Relaxed structures: WMo3N2

Biaxial strain was applied to WMo3N2 in the (001) plane. Positive strain is tensile. Indices refer to the conventional cell of the ordered crystal (Cm). On the tetragonal axes of the simpler crystal in which Mo and W aren't told apart, (001) is of the type {101}. The atoms and the rest of the lattice relaxed, so that the only stress is the imposed one.

WMo3N2 (Cm), relaxed in r2SCAN (VASP):
{"group": "Cm", "cell": {"a": 9.14, "b": 4.244, "c": 8.505, "beta": 118.63}, "sites": [["Mo", "2a", 0.0229, 0.5, 0.0096], ["Mo", "2a", 0.2249, 0, 0.6152], ["Mo", "2a", 0.246, 0, 0.1242], ["Mo", "2a", 0.2507, 0.5, 0.8728], ["Mo", "2a", 0.4793, 0.5, 0.2442], ["Mo", "2a", 0.4965, 0.5, 0.7488], ["N", "2a", 0.0104, 0.5, 0.2507], ["N", "2a", 0.2429, 0, 0.3766], ["N", "2a", 0.2608, 0, 0.881], ["N", "2a", 0.4872, 0, 0.7431], ["W", "2a", 0.0068, 0.5, 0.5008], ["W", "2a", 0.2717, 0.5, 0.383]]}

WMo3N2 (Cm), relaxed in PBE (VASP):
{"group": "Cm", "cell": {"a": 9.208, "b": 4.242, "c": 8.498, "beta": 118.18}, "sites": [["Mo", "2a", 0.02, 0.5, 0.0093], ["Mo", "2a", 0.2268, 0, 0.6154], ["Mo", "2a", 0.2483, 0.5, 0.8731], ["Mo", "2a", 0.2498, 0, 0.1257], ["Mo", "2a", 0.4811, 0.5, 0.2429], ["Mo", "2a", 0.4982, 0.5, 0.7488], ["N", "2a", 0.0117, 0.5, 0.2526], ["N", "2a", 0.2419, 0, 0.3746], ["N", "2a", 0.2602, 0, 0.8798], ["N", "2a", 0.487, 0, 0.7442], ["W", "2a", 0.0042, 0.5, 0.4996], ["W", "2a", 0.2708, 0.5, 0.3839]]}

WMo3N2 (Cm), -1.5% biaxial strain in the (001) plane, relaxed in r2SCAN (VASP):
{"group": "Cm", "cell": {"a": 9.002, "b": 4.181, "c": 8.535, "beta": 117.23}, "sites": [["Mo", "2a", 0.0184, 0.5, 0.0115], ["Mo", "2a", 0.2273, 0, 0.6131], ["Mo", "2a", 0.2453, 0, 0.1199], ["Mo", "2a", 0.2516, 0.5, 0.8793], ["Mo", "2a", 0.4812, 0.5, 0.2395], ["Mo", "2a", 0.4934, 0.5, 0.7422], ["N", "2a", 0.0105, 0.5, 0.2561], ["N", "2a", 0.2452, 0, 0.3723], ["N", "2a", 0.2563, 0, 0.875], ["N", "2a", 0.4891, 0, 0.7479], ["W", "2a", 0.0096, 0.5, 0.5049], ["W", "2a", 0.2721, 0.5, 0.3883]]}

WMo3N2 (Cm), -1.5% biaxial strain in the (001) plane, relaxed in PBE (VASP):
{"group": "Cm", "cell": {"a": 9.073, "b": 4.179, "c": 8.525, "beta": 116.87}, "sites": [["Mo", "2a", 0.0052, 0, 0.2561], ["Mo", "2a", 0.0179, 0, 0.7608], ["Mo", "2a", 0.2498, 0.5, 0.8771], ["Mo", "2a", 0.2505, 0, 0.1228], ["Mo", "2a", 0.271, 0.5, 0.3863], ["Mo", "2a", 0.4844, 0, 0.9893], ["N", "2a", 0.0115, 0.5, 0.252], ["N", "2a", 0.2438, 0.5, 0.125], ["N", "2a", 0.257, 0.5, 0.6288], ["N", "2a", 0.487, 0, 0.7429], ["W", "2a", 0.228, 0, 0.6115], ["W", "2a", 0.494, 0, 0.4973]]}

WMo3N2 (Cm), -3% biaxial strain in the (001) plane, relaxed in r2SCAN (VASP):
{"group": "Cm", "cell": {"a": 8.865, "b": 4.117, "c": 8.589, "beta": 114.92}, "sites": [["Mo", "2a", 0.0007, 0.5, 0.9925], ["Mo", "2a", 0.0165, 0, 0.7657], ["Mo", "2a", 0.0245, 0, 0.2712], ["Mo", "2a", 0.2352, 0, 0.109], ["Mo", "2a", 0.2481, 0.5, 0.8835], ["Mo", "2a", 0.2617, 0.5, 0.384], ["N", "2a", 0.252, 0.5, 0.6338], ["N", "2a", 0.2636, 0.5, 0.1361], ["N", "2a", 0.4853, 0, 0.7375], ["N", "2a", 0.4987, 0, 0.2428], ["W", "2a", 0.2244, 0, 0.6042], ["W", "2a", 0.4893, 0, 0.4896]]}

WMo3N2 (Cm), -3% biaxial strain in the (001) plane, relaxed in PBE (VASP):
{"group": "Cm", "cell": {"a": 8.936, "b": 4.115, "c": 8.582, "beta": 114.85}, "sites": [["Mo", "2a", 0.0015, 0.5, 0.9942], ["Mo", "2a", 0.0165, 0, 0.7649], ["Mo", "2a", 0.022, 0, 0.2693], ["Mo", "2a", 0.2353, 0, 0.1099], ["Mo", "2a", 0.2476, 0.5, 0.8821], ["Mo", "2a", 0.2581, 0.5, 0.3819], ["N", "2a", 0.2543, 0.5, 0.6338], ["N", "2a", 0.2626, 0.5, 0.1346], ["N", "2a", 0.4864, 0, 0.7393], ["N", "2a", 0.4967, 0, 0.2427], ["W", "2a", 0.2266, 0, 0.6057], ["W", "2a", 0.4925, 0, 0.4914]]}

WMo3N2 (Cm), -4.5% biaxial strain in the (001) plane, relaxed in r2SCAN (VASP):
{"group": "Cm", "cell": {"a": 8.729, "b": 4.054, "c": 8.657, "beta": 113.78}, "sites": [["Mo", "2a", 0.0028, 0.5, 0.0101], ["Mo", "2a", 0.2424, 0, 0.6158], ["Mo", "2a", 0.2481, 0, 0.1137], ["Mo", "2a", 0.2702, 0.5, 0.894], ["Mo", "2a", 0.4766, 0.5, 0.7286], ["Mo", "2a", 0.4782, 0.5, 0.2301], ["N", "2a", 0.006, 0.5, 0.7606], ["N", "2a", 0.0112, 0.5, 0.263], ["N", "2a", 0.2397, 0, 0.8632], ["N", "2a", 0.2438, 0, 0.3629], ["W", "2a", 0.0072, 0.5, 0.5114], ["W", "2a", 0.2738, 0.5, 0.3966]]}

WMo3N2 (Cm), -4.5% biaxial strain in the (001) plane, relaxed in PBE (VASP):
{"group": "Cm", "cell": {"a": 8.798, "b": 4.052, "c": 8.652, "beta": 113.74}, "sites": [["Mo", "2a", 0.0202, 0, 0.7691], ["Mo", "2a", 0.0214, 0, 0.2703], ["Mo", "2a", 0.2317, 0, 0.107], ["Mo", "2a", 0.2511, 0.5, 0.8851], ["Mo", "2a", 0.2562, 0.5, 0.383], ["Mo", "2a", 0.4982, 0, 0.9912], ["N", "2a", 0.2562, 0.5, 0.6361], ["N", "2a", 0.2596, 0.5, 0.1356], ["N", "2a", 0.4896, 0, 0.7384], ["N", "2a", 0.4945, 0, 0.2402], ["W", "2a", 0.2277, 0, 0.6044], ["W", "2a", 0.4937, 0, 0.4897]]}

WMo3N2 (Cm), -4.5% biaxial strain in the (001) plane, other dimensions held, relaxed in r2SCAN (VASP):
{"group": "Cm", "cell": {"a": 8.729, "b": 4.054, "c": 8.421, "beta": 117.57}, "sites": [["Mo", "2a", 0.014, 0.5, 0.0105], ["Mo", "2a", 0.2335, 0, 0.6154], ["Mo", "2a", 0.2383, 0, 0.1142], ["Mo", "2a", 0.2658, 0.5, 0.887], ["Mo", "2a", 0.4801, 0.5, 0.2367], ["Mo", "2a", 0.4821, 0.5, 0.7366], ["N", "2a", 0.0005, 0.5, 0.7556], ["N", "2a", 0.0065, 0.5, 0.2582], ["N", "2a", 0.2462, 0, 0.3681], ["N", "2a", 0.247, 0, 0.8684], ["W", "2a", 0.0146, 0.5, 0.5099], ["W", "2a", 0.2713, 0.5, 0.3893]]}

WMo3N2 (Cm), -4.5% biaxial strain in the (001) plane, other dimensions held, relaxed in PBE (VASP):
{"group": "Cm", "cell": {"a": 8.797, "b": 4.052, "c": 8.414, "beta": 117.13}, "sites": [["Mo", "2a", 0.0176, 0, 0.2626], ["Mo", "2a", 0.0184, 0, 0.7628], ["Mo", "2a", 0.2357, 0, 0.114], ["Mo", "2a", 0.2571, 0.5, 0.8841], ["Mo", "2a", 0.2635, 0.5, 0.3834], ["Mo", "2a", 0.4907, 0, 0.991], ["N", "2a", 0.2549, 0.5, 0.6325], ["N", "2a", 0.2554, 0.5, 0.1325], ["N", "2a", 0.4912, 0, 0.7412], ["N", "2a", 0.4988, 0, 0.244], ["W", "2a", 0.2288, 0, 0.6107], ["W", "2a", 0.4881, 0, 0.4912]]}
